Relaxed structures: HfMoO5

Biaxial strain was applied to HfMoO5 in the (001) plane. Positive strain is tensile. Indices refer to the conventional cell of the ordered crystal (Pm). The atoms and the rest of the lattice relaxed, so that the only stress is the imposed one.

HfMoO5 (Pm), unstable to distortion according to a learned potential, relaxed in PBE:
{"group": "Pm", "cell": {"a": 3.976, "b": 3.794, "c": 6.567, "beta": 99.1}, "sites": [["Hf", "1a", 0.1992, 0, 0.7925], ["Mo", "1a", 0.7649, 0, 0.2161], ["O", "1a", 0.3056, 0, 0.1635], ["O", "1a", 0.7493, 0, 0.9088], ["O", "1a", 0.8968, 0, 0.487], ["O", "1b", 0.2719, 0.5, 0.728], ["O", "1b", 0.8123, 0.5, 0.2042]]}

HfMoO5 (Pm), -3% biaxial strain in the (001) plane, relaxed in PBE:
{"group": "Pm", "cell": {"a": 3.857, "b": 3.68, "c": 6.682, "beta": 97.87}, "sites": [["Hf", "1a", 0.2021, 0, 0.7926], ["Mo", "1a", 0.7695, 0, 0.2262], ["O", "1a", 0.3012, 0, 0.164], ["O", "1a", 0.7456, 0, 0.9131], ["O", "1a", 0.8652, 0, 0.4911], ["O", "1b", 0.2748, 0.5, 0.7055], ["O", "1b", 0.8416, 0.5, 0.2074]]}

HfMoO5 (Pm), -1.5% biaxial strain in the (001) plane, relaxed in PBE:
{"group": "Pm", "cell": {"a": 3.916, "b": 3.737, "c": 6.614, "beta": 98.41}, "sites": [["Hf", "1a", 0.201, 0, 0.7924], ["Mo", "1a", 0.7666, 0, 0.2209], ["O", "1a", 0.3023, 0, 0.1641], ["O", "1a", 0.7478, 0, 0.911], ["O", "1a", 0.8825, 0, 0.4893], ["O", "1b", 0.2755, 0.5, 0.7166], ["O", "1b", 0.8242, 0.5, 0.2058]]}

HfMoO5 (Pm), +1.5% biaxial strain in the (001) plane, relaxed in PBE:
{"group": "Pm", "cell": {"a": 4.035, "b": 3.85, "c": 6.539, "beta": 99.87}, "sites": [["Hf", "1a", 0.1961, 0, 0.7925], ["Mo", "1a", 0.7638, 0, 0.2118], ["O", "1a", 0.3105, 0, 0.1626], ["O", "1a", 0.7498, 0, 0.9065], ["O", "1a", 0.9094, 0, 0.4846], ["O", "1b", 0.2653, 0.5, 0.7397], ["O", "1b", 0.805, 0.5, 0.2024]]}

HfMoO5 (Pm), +3% biaxial strain in the (001) plane, relaxed in PBE:
{"group": "Pm", "cell": {"a": 4.095, "b": 3.907, "c": 6.525, "beta": 100.77}, "sites": [["Hf", "1a", 0.1916, 0, 0.7923], ["Mo", "1a", 0.7633, 0, 0.2077], ["O", "1a", 0.317, 0, 0.1617], ["O", "1a", 0.7494, 0, 0.9042], ["O", "1a", 0.9219, 0, 0.4819], ["O", "1b", 0.2558, 0.5, 0.7518], ["O", "1b", 0.801, 0.5, 0.2004]]}

HfMoO5 (Pm), +3% biaxial strain in the (001) plane, other dimensions held, relaxed in PBE:
{"group": "Pm", "cell": {"a": 4.095, "b": 3.907, "c": 6.571, "beta": 99.35}, "sites": [["Hf", "1a", 0.1933, 0, 0.7902], ["Mo", "1a", 0.7612, 0, 0.2096], ["O", "1a", 0.3163, 0, 0.1621], ["O", "1a", 0.7546, 0, 0.9069], ["O", "1a", 0.9156, 0, 0.4811], ["O", "1b", 0.2608, 0.5, 0.7485], ["O", "1b", 0.7983, 0.5, 0.2017]]}
